Hexagonal Sc3ZnO from first principles

The starting structure is a calculated one from the Alexandria database (agm003131419).

Our DFT code relaxed the cell in r2SCAN, with our DFT code's soft PAW datasets, plane waves to 500 eV, Gaussian smearing of 0.1 eV. That geometry also served for the hybrid HSE06 (our DFT code). A copy was also relaxed with PBEsol (our DFT code) and the machine-learned potential MACE-MPA-0.

Computing times, on virtual CPUs of a shared AMD EPYC server
Method | k-points | One run
r2SCAN (our DFT code) | 7×7×7 | 51 s on 1 CPU
PBEsol (our DFT code) | 7×7×7 | 26 s on 1 CPU
revTPSS (VASP) | 7×7×7 | not given
HSE06 (our DFT code) | 7×7×7 | 45 s on 8 CPUs
HISS (our DFT code) | 7×7×7 | 46 s on 8 CPUs
MACE-MPA-0 | n/a | under 1 s on 1 CPU
One run is the wall time to compute the 10-atom cell from scratch, at fixed geometry with those k-points, plus any analysis of its bands, orbitals and charges, which differs between methods.

HSE06 tends to make a metal's bands too wide and its moments too large, so a GGA is often nearer to measurement. The density of states is a broadened average over interpolated bands, and can be 20% or more from the value at the Fermi level itself.

Formation energy (eV/atom): r2SCAN gives −1.445, PBEsol gives −1.378, MACE-MPA-0 gives −1.399
Volume per atom (Å³): r2SCAN gives 16.72, PBEsol gives 16.30, MACE-MPA-0 gives 16.84
Bulk modulus (GPa): PBEsol gives 93, MACE-MPA-0 gives 91
Density of states at E_F (states/eV per atom): r2SCAN gives 1.03, HSE06 gives 0.88, PBEsol gives 1.02
Shear modulus (GPa): PBEsol gives 53, MACE-MPA-0 gives 36
Debye temperature from elasticity (K): PBEsol gives 452, MACE-MPA-0 gives 379
Highest phonon at Γ (cm⁻¹): PBEsol gives 594, MACE-MPA-0 gives 572

It has no band gap in r2SCAN, and the states at the Fermi level are mainly Sc d. It has none in HSE06 or HISS either.

At 0 K, r2SCAN finds no imaginary vibration in a supercell of 80 atoms.

The crystal is hexagonal (P63/m). Its primitive cell in extended XYZ format, in Å:
10
Lattice="6.1328 0 0 -3.0664 5.3112 0 0 0 5.1346" pbc="T T T"
O 0 0 0
O 0 0 2.567
Sc 1.614 0.766 1.284
Sc 1.452 4.545 3.851
Sc 0.144 1.781 3.851
Sc 2.923 3.531 1.284
Sc 4.663 1.015 1.284
Sc -1.596 4.296 3.851
Zn 0 3.541 1.284
Zn 3.066 1.77 3.851